Relaxed structures: Si5Ge4Sn

Biaxial strain was applied to Si5Ge4Sn in the (0001) plane. Positive strain is tensile. Indices refer to the conventional cell of the ordered crystal (R3m). The atoms and the rest of the lattice relaxed, so that the only stress is the imposed one.

Si5Ge4Sn (R3m), -1.6% biaxial strain in the (0001) plane, relaxed in PBE (VASP):
{"group": "R3m", "cell": {"a": 3.954, "c": 49.841}, "sites": [["Ge", "3a", 0, 0, 0.0947], ["Ge", "3a", 0, 0, 0.4456], ["Ge", "3a", 0, 0, 0.8555], ["Ge", "3a", 0, 0, 0.905], ["Si", "3a", 0, 0, 0.046], ["Si", "3a", 0, 0, 0.2545], ["Si", "3a", 0, 0, 0.3019], ["Si", "3a", 0, 0, 0.6502], ["Si", "3a", 0, 0, 0.6978], ["Sn", "3a", 0, 0, 0.499]]}

Si5Ge4Sn (R3m), -0.8% biaxial strain in the (0001) plane, relaxed in PBE (VASP):
{"group": "R3m", "cell": {"a": 3.986, "c": 49.651}, "sites": [["Ge", "3a", 0, 0, 0.0948], ["Ge", "3a", 0, 0, 0.4456], ["Ge", "3a", 0, 0, 0.8552], ["Ge", "3a", 0, 0, 0.905], ["Si", "3a", 0, 0, 0.0459], ["Si", "3a", 0, 0, 0.2543], ["Si", "3a", 0, 0, 0.302], ["Si", "3a", 0, 0, 0.6501], ["Si", "3a", 0, 0, 0.6979], ["Sn", "3a", 0, 0, 0.4992]]}

Si5Ge4Sn (R3m), +0.8% biaxial strain in the (0001) plane, relaxed in PBE (VASP):
{"group": "R3m", "cell": {"a": 4.051, "c": 49.333}, "sites": [["Ge", "3a", 0, 0, 0.0951], ["Ge", "3a", 0, 0, 0.4455], ["Ge", "3a", 0, 0, 0.8548], ["Ge", "3a", 0, 0, 0.9051], ["Si", "3a", 0, 0, 0.0458], ["Si", "3a", 0, 0, 0.254], ["Si", "3a", 0, 0, 0.3021], ["Si", "3a", 0, 0, 0.6499], ["Si", "3a", 0, 0, 0.698], ["Sn", "3a", 0, 0, 0.4996]]}

Si5Ge4Sn (R3m), +1.6% biaxial strain in the (0001) plane, relaxed in PBE (VASP):
{"group": "R3m", "cell": {"a": 4.083, "c": 49.194}, "sites": [["Ge", "3a", 0, 0, 0.0949], ["Ge", "3a", 0, 0, 0.1453], ["Ge", "3a", 0, 0, 0.5546], ["Ge", "3a", 0, 0, 0.9047], ["Si", "3a", 0, 0, 0.3019], ["Si", "3a", 0, 0, 0.3501], ["Si", "3a", 0, 0, 0.6979], ["Si", "3a", 0, 0, 0.7461], ["Si", "3a", 0, 0, 0.9542], ["Sn", "3a", 0, 0, 0.5002]]}

Si5Ge4Sn (R3m), +1.6% biaxial strain in the (0001) plane, other dimensions held, relaxed in PBE (VASP):
{"group": "R3m", "cell": {"a": 4.083, "c": 49.483}, "sites": [["Ge", "3a", 0, 0, 0.095], ["Ge", "3a", 0, 0, 0.1453], ["Ge", "3a", 0, 0, 0.5545], ["Ge", "3a", 0, 0, 0.9048], ["Si", "3a", 0, 0, 0.302], ["Si", "3a", 0, 0, 0.3501], ["Si", "3a", 0, 0, 0.698], ["Si", "3a", 0, 0, 0.746], ["Si", "3a", 0, 0, 0.9541], ["Sn", "3a", 0, 0, 0.5003]]}
